Relaxed structures: TaWMo2Se8

One point defect at a time was put into TaWMo2Se8: Se vacancy (next to 2 Mo and 1 Ta); Mo vacancy (site 1 of 2); Ta-on-Mo antisite (site 2 of 2). The perfect cell has 24 atoms. Its lattice was held, and the atoms relaxed.

TaWMo2Se8 (Pmm2), relaxed in PBE+D3(BJ) (VASP):
{"group": "Pmm2", "cell": {"a": 3.317, "b": 12.629, "c": 5.754}, "sites": [["Mo", "1a", 0, 0, 0.3337], ["Mo", "1b", 0, 0.5, 0.6675], ["Se", "2g", 0, 0.1345, 0.6635], ["Se", "2g", 0, 0.3683, 0.3335], ["Se", "2h", 0.5, 0.1328, 0.1704], ["Se", "2h", 0.5, 0.3681, 0.833], ["Ta", "1c", 0.5, 0, 0.8326], ["W", "1d", 0.5, 0.5, 0.1654]]}

A neutral Se vacancy (next to 2 Mo and 1 Ta) in TaWMo2Se8 (Pmm2), 24-atom cell, relaxed in PBE+D3(BJ) (VASP):
23
Lattice="-6.6346 0 0 3.3173 0 5.7536 0 12.6288 0" pbc="T T T"
Ta -1.659 0.001 0.814
Ta -4.976 12.622 0.945
Se -4.976 4.649 0.962
Se -1.659 4.653 0.956
Se -4.976 7.985 0.961
Se -1.659 7.984 0.966
Mo -3.318 6.318 1.914
Mo 0.001 6.318 1.914
Se -3.321 1.669 1.952
Se 0.003 1.669 1.952
Se -3.287 10.976 1.961
Se -0.03 10.976 1.961
Se -3.321 4.654 3.838
Se 0.004 4.654 3.838
Se -3.313 7.98 3.834
Se -0.004 7.98 3.834
Mo -3.423 0.007 3.899
Mo 0.105 0.007 3.899
Se -1.659 10.991 4.734
Se -1.659 1.658 4.755
W -1.659 6.317 4.803
W 1.659 6.325 4.802
Se 1.659 10.847 4.781

A neutral Mo vacancy (site 1 of 2) in TaWMo2Se8 (Pmm2), 24-atom cell, relaxed in PBE+D3(BJ) (VASP):
{"group": "Amm2", "cell": {"a": 12.629, "b": 6.635, "c": 11.507}, "sites": [["Mo", "2a", 0, 0, 0.8398], ["Mo", "2b", 0.5, 0, 0.1658], ["Mo", "2b", 0.5, 0, 0.6663], ["Se", "4c", 0.1309, 0, 0.6714], ["Se", "4c", 0.1395, 0, 0.163], ["Se", "4c", 0.3681, 0, 0.8331], ["Se", "4c", 0.3685, 0, 0.3329], ["Se", "8f", 0.1317, 0.2487, 0.4156], ["Se", "8f", 0.3682, 0.2494, 0.5831], ["Ta", "4d", 0, 0.2391, 0.0826], ["W", "4e", 0.5, 0.2499, 0.917]]}

A neutral Ta-on-Mo antisite (site 2 of 2) in TaWMo2Se8 (Pmm2), 24-atom cell, relaxed in PBE+D3(BJ) (VASP):
{"group": "Amm2", "cell": {"a": 12.629, "b": 6.635, "c": 11.507}, "sites": [["Mo", "2a", 0, 0, 0.3327], ["Mo", "2a", 0, 0, 0.8332], ["Mo", "2b", 0.5, 0, 0.666], ["Se", "4c", 0.1344, 0, 0.6683], ["Se", "4c", 0.1351, 0, 0.1683], ["Se", "4c", 0.3674, 0, 0.3352], ["Se", "4c", 0.3684, 0, 0.833], ["Se", "8f", 0.1326, 0.2498, 0.4148], ["Se", "8f", 0.3663, 0.2471, 0.5826], ["Ta", "2b", 0.5, 0, 0.1654], ["Ta", "4d", 0, 0.249, 0.0842], ["W", "4e", 0.5, 0.2491, 0.9176]]}
